Monoclinic SrMn2F10 from first principles

The starting structure is that of CaFe2F10 (Pc), with Fe replaced by Mn, and Ca replaced by Sr.

VASP relaxed the atoms and the lattice in PBE+U, with PBE PAW potentials (F, Mn_pv, Sr_sv), a 520 eV cutoff, Gaussian smearing of 0.05 eV, U = 3.9 eV on Mn d and 4×2×3 k-points along the computed cell's own vectors. r2SCAN was run once at that geometry, with no U, from the same starting spins. The spins are collinear and spin–orbit coupling is left out, so no moment has an orbital part. An atom's moment is the part within a sphere round it, so the atoms' moments needn't add up to the cell's. In a test, such moments on V to Ni lay typically 0.2 to 0.4 μB from measured ordered moments. In a test, a search of spin orders like the one below ended with antiparallel spins for three in four known antiferromagnets, and with parallel ones for seven in eight ferromagnets.

Computing times, on virtual CPUs of a shared server
Method | k-points | Work | Runs | Total CPU time
PBE+U (VASP) | 4×2×3 | 1 cell of 26 atoms, relaxed | 5 | 4.1 h
r2SCAN (VASP) | 4×2×3 | 1 cell of 26 atoms, fixed geometry | 1 | 2 h
A total includes any relaxation, mostly from another method's geometry, and further runs for band edges, spin states, other properties or references, whose cells and meshes can differ.

The PBE+U formation energy is against the pure elements, each relaxed by the same method but with no U on Mn. It includes the fitted corrections of Wang et al. (2021) that the Materials Project uses: −0.462 eV for each F and −1.668 eV for each Mn. In a test on known compounds, such values lay typically 0.05 eV per atom from measured enthalpies, and over 0.18 in one case of ten. It doesn't show whether the crystal is stable against other compounds.

The crystal is monoclinic, Pc (No. 7), with a = 5.783 Å, b = 10.687 Å, c = 7.313 Å, β = 109.0°. These and the sites are of the conventional cell, and the computed one has 26 atoms.

Element | Site | Position | Spin moment in PBE+U (μB) | Spin moment in r2SCAN (μB)
F | 2a | 0.6592, 0.1134, 0.5708 | 0.00 | 0.03
F | 2a | 0.3574, 0.4001, 0.4130 | 0.02 | 0.04
F | 2a | 0.6953, 0.1230, 0.0264 | 0.02 | 0.04
F | 2a | 0.2842, 0.6300, 0.4890 | 0.01 | 0.04
F | 2a | 0.8967, 0.3612, 0.2851 | 0.01 | 0.03
F | 2a | 0.1244, 0.1278, 0.7137 | 0.04 | 0.08
F | 2a | 0.8196, 0.5895, 0.3543 | 0.03 | 0.08
F | 2a | 0.1697, 0.1039, 0.1475 | 0.01 | 0.04
F | 2a | 0.9070, 0.0495, 0.3629 | −0.03 | −0.01
F | 2a | 0.0886, 0.5541, 0.1359 | −0.04 | −0.01
Mn | 2a | 0.9159, 0.0048, 0.6165 | 2.90 | 2.75
Mn | 2a | 0.0851, 0.4986, 0.3853 | 2.92 | 2.77
Sr | 2a | 0.5261, 0.2407, 0.2542 | 0.00 | 0.00

Net spin moment of the 26-atom cell: PBE+U gives 12.00 μB, r2SCAN gives 12.00 μB
Formation energy: PBE+U gives −2.892 eV/atom
Volume: PBE+U gives 16.44 Å³ per atom

In PBE+U the state given has parallel spins, and a gap at the computed k-points. Its spins started with sizes of 5 μB on Mn. The crystal was first relaxed from a start with parallel spins, and two other patterns of signs were then tried at that geometry. The first state is the one given. The nearest other had antiparallel spins that cancel, and lay within 1 meV per atom of Mn of it, above or below. So small a difference leaves the true order open. The relaxation kept the symmetry of the atoms and their starting spins. Any distortions of under 0.02 Å were then averaged out.